Relaxed structures: CuAl7

In CuAl7, one Cu atom in 8 was replaced by Mn or Ag. All runs used one cell of 64 atoms, in which the atoms and the lattice relaxed.

CuAl7 (P4/mmm), relaxed in r2SCAN:
{"group": "P4/mmm", "cell": {"a": 3.96, "c": 7.794}, "sites": [["Al", "1a", 0, 0, 0], ["Al", "1b", 0, 0, 0.5], ["Al", "1c", 0.5, 0.5, 0], ["Al", "4i", 0, 0.5, 0.2578], ["Cu", "1d", 0.5, 0.5, 0.5]]}

CuAl7 (P4/mmm), relaxed in PBEsol:
{"group": "P4/mmm", "cell": {"a": 3.975, "c": 7.803}, "sites": [["Al", "1a", 0, 0, 0], ["Al", "1b", 0, 0, 0.5], ["Al", "1c", 0.5, 0.5, 0], ["Al", "4i", 0, 0.5, 0.2587], ["Cu", "1d", 0.5, 0.5, 0.5]]}

CuAl7 (P4/mmm), relaxed in r2SCAN+rVV10:
{"group": "P4/mmm", "cell": {"a": 3.955, "c": 7.783}, "sites": [["Al", "1a", 0, 0, 0], ["Al", "1b", 0, 0, 0.5], ["Al", "1c", 0.5, 0.5, 0], ["Al", "4i", 0, 0.5, 0.2579], ["Cu", "1d", 0.5, 0.5, 0.5]]}

CuAl7 (P4/mmm), relaxed in HSE06:
{"group": "P4/mmm", "cell": {"a": 3.995, "c": 7.853}, "sites": [["Al", "1a", 0, 0, 0], ["Al", "1b", 0, 0, 0.5], ["Al", "1c", 0.5, 0.5, 0], ["Al", "4i", 0, 0.5, 0.2573], ["Cu", "1d", 0.5, 0.5, 0.5]]}

Mn substituting for Cu in CuAl7 (P4/mmm), 1 in 8, spin-polarized, relaxed in r2SCAN:
{"group": "I4/mmm", "cell": {"a": 11.204, "c": 15.602}, "sites": [["Al", "4d", 0, 0.5, 0.25], ["Al", "4e", 0, 0, 0.2501], ["Al", "8f", 0.25, 0.25, 0.25], ["Al", "8i", 0, 0.2491, 0], ["Al", "8j", 0, 0.2489, 0.5], ["Al", "16m", 0.1246, 0.1246, 0.3787], ["Al", "16m", 0.1251, 0.1251, 0.1212], ["Al", "16n", 0, 0.2498, 0.2498], ["Al", "32o", 0.1249, 0.3748, 0.3793], ["Cu", "2b", 0, 0, 0.5], ["Cu", "4c", 0, 0.5, 0], ["Cu", "8h", 0.2467, 0.2467, 0.5], ["Mn", "2a", 0, 0, 0]]}

Mn substituting for Cu in CuAl7 (P4/mmm), 1 in 8, spin-polarized, relaxed in PBEsol:
{"group": "I4/mmm", "cell": {"a": 11.241, "c": 15.528}, "sites": [["Al", "4d", 0, 0.5, 0.25], ["Al", "4e", 0, 0, 0.251], ["Al", "8f", 0.25, 0.25, 0.25], ["Al", "8i", 0, 0.2442, 0], ["Al", "8j", 0, 0.248, 0.5], ["Al", "16m", 0.1226, 0.1226, 0.1193], ["Al", "16m", 0.1244, 0.1244, 0.379], ["Al", "16n", 0, 0.2494, 0.2492], ["Al", "32o", 0.1249, 0.374, 0.1192], ["Cu", "2b", 0, 0, 0.5], ["Cu", "4c", 0, 0.5, 0], ["Cu", "8h", 0.2448, 0.2448, 0.5], ["Mn", "2a", 0, 0, 0]]}

Mn substituting for Cu in CuAl7 (P4/mmm), 1 in 8, spin-polarized, relaxed in r2SCAN+rVV10:
{"group": "I4/mmm", "cell": {"a": 11.191, "c": 15.574}, "sites": [["Al", "4d", 0, 0.5, 0.25], ["Al", "4e", 0, 0, 0.2504], ["Al", "8f", 0.25, 0.25, 0.25], ["Al", "8i", 0, 0.2488, 0], ["Al", "8j", 0, 0.2491, 0.5], ["Al", "16m", 0.1247, 0.1247, 0.3789], ["Al", "16m", 0.1251, 0.1251, 0.1214], ["Al", "16n", 0, 0.2499, 0.25], ["Al", "32o", 0.125, 0.3749, 0.3794], ["Cu", "2b", 0, 0, 0.5], ["Cu", "4c", 0, 0.5, 0], ["Cu", "8h", 0.2471, 0.2471, 0.5], ["Mn", "2a", 0, 0, 0]]}

Mn substituting for Cu in CuAl7 (P4/mmm), 1 in 8, spin-polarized, relaxed in HSE06 (doubtful):
{"group": "I4/mmm", "cell": {"a": 11.317, "c": 15.721}, "sites": [["Al", "4d", 0, 0.5, 0.25], ["Al", "4e", 0, 0, 0.2501], ["Al", "8f", 0.25, 0.25, 0.25], ["Al", "8i", 0, 0.2508, 0], ["Al", "8j", 0, 0.2495, 0.5], ["Al", "16m", 0.1248, 0.1248, 0.3786], ["Al", "16m", 0.1262, 0.1262, 0.1225], ["Al", "16n", 0, 0.2499, 0.2503], ["Al", "32o", 0.1246, 0.3747, 0.3786], ["Cu", "2b", 0, 0, 0.5], ["Cu", "4c", 0, 0.5, 0], ["Cu", "8h", 0.2475, 0.2475, 0.5], ["Mn", "2a", 0, 0, 0]]}

Ag substituting for Cu in CuAl7 (P4/mmm), 1 in 8, relaxed in r2SCAN:
{"group": "I4/mmm", "cell": {"a": 11.23, "c": 15.623}, "sites": [["Ag", "2a", 0, 0, 0], ["Al", "4d", 0, 0.5, 0.25], ["Al", "4e", 0, 0, 0.2495], ["Al", "8f", 0.25, 0.25, 0.25], ["Al", "8i", 0, 0.2544, 0], ["Al", "8j", 0, 0.2495, 0.5], ["Al", "16m", 0.1247, 0.1247, 0.3789], ["Al", "16m", 0.1277, 0.1277, 0.123], ["Al", "16n", 0, 0.2502, 0.2501], ["Al", "32o", 0.1243, 0.3748, 0.3786], ["Cu", "2b", 0, 0, 0.5], ["Cu", "4c", 0, 0.5, 0], ["Cu", "8h", 0.2491, 0.2491, 0.5]]}

Ag substituting for Cu in CuAl7 (P4/mmm), 1 in 8, relaxed in PBEsol:
{"group": "I4/mmm", "cell": {"a": 11.271, "c": 15.637}, "sites": [["Ag", "2a", 0, 0, 0], ["Al", "4d", 0, 0.5, 0.25], ["Al", "4e", 0, 0, 0.2491], ["Al", "8f", 0.25, 0.25, 0.25], ["Al", "8i", 0, 0.2543, 0], ["Al", "8j", 0, 0.2492, 0.5], ["Al", "16m", 0.1246, 0.1246, 0.3792], ["Al", "16m", 0.1279, 0.1279, 0.1223], ["Al", "16n", 0, 0.2502, 0.25], ["Al", "32o", 0.1242, 0.3747, 0.3791], ["Cu", "2b", 0, 0, 0.5], ["Cu", "4c", 0, 0.5, 0], ["Cu", "8h", 0.2484, 0.2484, 0.5]]}

Ag substituting for Cu in CuAl7 (P4/mmm), 1 in 8, relaxed in r2SCAN+rVV10:
{"group": "I4/mmm", "cell": {"a": 11.214, "c": 15.601}, "sites": [["Ag", "2a", 0, 0, 0], ["Al", "4d", 0, 0.5, 0.25], ["Al", "4e", 0, 0, 0.2495], ["Al", "8f", 0.25, 0.25, 0.25], ["Al", "8i", 0, 0.2544, 0], ["Al", "8j", 0, 0.2496, 0.5], ["Al", "16m", 0.1247, 0.1247, 0.379], ["Al", "16m", 0.1277, 0.1277, 0.1229], ["Al", "16n", 0, 0.2502, 0.2501], ["Al", "32o", 0.1243, 0.3748, 0.3786], ["Cu", "2b", 0, 0, 0.5], ["Cu", "4c", 0, 0.5, 0], ["Cu", "8h", 0.2491, 0.2491, 0.5]]}

Ag substituting for Cu in CuAl7 (P4/mmm), 1 in 8, relaxed in HSE06:
{"group": "I4/mmm", "cell": {"a": 11.331, "c": 15.726}, "sites": [["Ag", "2a", 0, 0, 0], ["Al", "4d", 0, 0.5, 0.25], ["Al", "4e", 0, 0, 0.2493], ["Al", "8f", 0.25, 0.25, 0.25], ["Al", "8i", 0, 0.2541, 0], ["Al", "8j", 0, 0.2492, 0.5], ["Al", "16m", 0.1246, 0.1246, 0.3785], ["Al", "16m", 0.1277, 0.1277, 0.1232], ["Al", "16n", 0, 0.2502, 0.2501], ["Al", "32o", 0.1243, 0.3748, 0.3784], ["Cu", "2b", 0, 0, 0.5], ["Cu", "4c", 0, 0.5, 0], ["Cu", "8h", 0.2488, 0.2488, 0.5]]}
